Relaxed structures: TiCo2As2

In TiCo2As2, a fraction x of the Ti atoms was replaced by Mn. Every composition used one cell of 15 atoms with 3 of these sites, and the atoms and the lattice relaxed.

Ti2MnCo6As6 (R-3), spin-polarized, relaxed in PBEsol (VASP):
{"group": "R-3", "cell": {"a": 6.535, "c": 17.204}, "sites": [["As", "18f", 0, 0.3337, 0.4161], ["Co", "18f", 0.0002, 0.6689, 0.1173], ["Mn", "3a", 0, 0, 0], ["Ti", "6c", 0, 0, 0.3333]]}

TiMn2Co6As6 (R-3), spin-polarized, relaxed in PBEsol (VASP):
{"group": "R-3", "cell": {"a": 6.54, "c": 16.857}, "sites": [["As", "18f", 0, 0.3361, 0.0812], ["Co", "18f", 0.0001, 0.6661, 0.7828], ["Mn", "6c", 0, 0, 0.333], ["Ti", "3a", 0, 0, 0]]}

MnCo2As2 (P-3m1), spin-polarized, relaxed in r2SCAN (VASP):
{"group": "P-3m1", "cell": {"a": 3.83, "c": 5.842}, "sites": [["As", "2d", "1/3", "2/3", 0.7416], ["Co", "2d", "1/3", "2/3", 0.3494], ["Mn", "1a", 0, 0, 0]]}

MnCo2As2 (P-3m1), spin-polarized, relaxed in PBEsol (VASP):
{"group": "P-3m1", "cell": {"a": 3.777, "c": 5.436}, "sites": [["As", "2d", "1/3", "2/3", 0.2366], ["Co", "2d", "1/3", "2/3", 0.6588], ["Mn", "1a", 0, 0, 0]]}
